Crystal record: NaGe3 (Pm-3m)

NaGe3 was modelled from NaPb3 (Pm-3m) by replacing Pb by Ge.

Method
The geometry is from PBEsol (VASP, 500 eV cutoff) under symmetry constraints. Values from the machine-learned potential PET-OMAD-S follow a separate relaxation.

Computing times, on virtual CPUs of a shared server
Method | k-points | One run
PBEsol (VASP) | 8×8×8 | not given
rSCAN (GPAW) | 8×8×8 | 76 s on 2 CPUs
PET-OMAD-S | n/a | under 1 s on 1 CPU
One run is the wall time to compute the 4-atom cell from scratch, at fixed geometry with those k-points, plus any analysis of its bands, orbitals and charges, which differs between methods.

A machine-learned potential finds that this structure, once disturbed, distorts and gains at least 95 meV per atom. The plasma energy is the unscreened one, from the bands' slopes on the Fermi surface, which was sampled on a fine grid of its own, and not on the k-mesh. It is not the plasmon's energy, which is shifted by transitions between bands. Among metals that have been measured, Drude fits to optical data mostly come within 10% of such values for simple and noble metals. They are up to about 40% lower for transition metals and their compounds, and lower still for strongly correlated ones. The product ρλ of resistivity and mean free path follows from the Fermi surface alone, which was sampled on a fine grid of its own, and not on the k-mesh. It assumes one mean free path λ for all electrons, and gives neither ρ nor λ by itself. The smaller it is, the less resistivity a thin film's or wire's surfaces add. As a guide to real films it is rough: among metals that have been measured, fits to resistivity against thickness match it for some, and are larger for most, at times tenfold.

Structure
data_NaGe3
_symmetry_space_group_name_H-M 'Pm-3m'
_symmetry_Int_Tables_number 221
_cell_length_a 4.228
_cell_length_b 4.228
_cell_length_c 4.228
_cell_angle_alpha 90
_cell_angle_beta 90
_cell_angle_gamma 90
loop_
_atom_site_label
_atom_site_fract_x
_atom_site_fract_y
_atom_site_fract_z
Na1 0 0 0
Ge1 0 0.5 0.5

Properties
Property | PBEsol | PET-OMAD-S
Formation energy (eV/atom) | 0.102 | 0.090
Volume per atom (Å³) | 18.89 | 18.75
Drude plasma energy (mean over directions), in eV | 9.64 | n/a
Resistivity times mean free path, ρλ (mean over directions), in 10⁻¹⁶ Ω m² | 6.46 | n/a

It has no band gap in PBEsol, and the states at the Fermi level are mainly Ge p.

Stability
At 0 K, PBEsol finds it unstable, with imaginary vibration at the zone centre (down to 64i cm⁻¹). In PBEsol it is unstable against its elements.